Relaxed structures: In2GaAlSb4

In In2GaAlSb4, every Ga atom was replaced by B, Au or Tl. Each began in the structure of In2GaAlSb4, and the atoms and the lattice relaxed within its symmetry.

In2GaAlSb4 (P-4m2), relaxed in vdW-DF-cx (SIESTA):
{"group": "P-4m2", "cell": {"a": 4.51, "c": 12.799}, "sites": [["Al", "1a", 0, 0, 0], ["Ga", "1d", 0, 0, 0.5], ["In", "2f", 0.5, 0.5, 0.2501], ["Sb", "2g", 0, 0.5, 0.1168], ["Sb", "2g", 0, 0.5, 0.6168]]}

In2BAlSb4 (P-4m2), relaxed in vdW-DF-cx (SIESTA):
{"group": "P-4m2", "cell": {"a": 4.311, "c": 12.659}, "sites": [["Al", "1a", 0, 0, 0], ["B", "1d", 0, 0, 0.5], ["In", "2f", 0.5, 0.5, 0.2641], ["Sb", "2g", 0, 0.5, 0.1237], ["Sb", "2g", 0, 0.5, 0.5946]]}

In2AuAlSb4 (P-4m2), relaxed in vdW-DF-cx (SIESTA):
{"group": "P-4m2", "cell": {"a": 4.475, "c": 13.017}, "sites": [["Al", "1a", 0, 0, 0], ["Au", "1d", 0, 0, 0.5], ["In", "2f", 0.5, 0.5, 0.249], ["Sb", "2g", 0, 0.5, 0.1159], ["Sb", "2g", 0, 0.5, 0.6181]]}

In2TlAlSb4 (P-4m2), relaxed in vdW-DF-cx (SIESTA):
{"group": "P-4m2", "cell": {"a": 4.603, "c": 13.067}, "sites": [["Al", "1a", 0, 0, 0], ["In", "2f", 0.5, 0.5, 0.2401], ["Sb", "2g", 0, 0.5, 0.1118], ["Sb", "2g", 0, 0.5, 0.6331], ["Tl", "1d", 0, 0, 0.5]]}

In2AuAlSb4 (P-4m2), held on the lattice of In2GaAlSb4, relaxed in PBE (VASP):
{"group": "P-4m2", "cell": {"a": 4.546, "c": 12.861}, "sites": [["Al", "1a", 0, 0, 0], ["Au", "1d", 0, 0, 0.5], ["In", "2f", 0.5, 0.5, 0.2511], ["Sb", "2g", 0, 0.5, 0.1164], ["Sb", "2g", 0, 0.5, 0.614]]}

In2AuAlSb4 (P-4m2), held on the lattice of In2GaAlSb4, relaxed in vdW-DF-cx (SIESTA):
{"group": "P-4m2", "cell": {"a": 4.516, "c": 12.78}, "sites": [["Al", "1a", 0, 0, 0], ["Au", "1d", 0, 0, 0.5], ["In", "2f", 0.5, 0.5, 0.25], ["Sb", "2g", 0, 0.5, 0.1163], ["Sb", "2g", 0, 0.5, 0.6167]]}
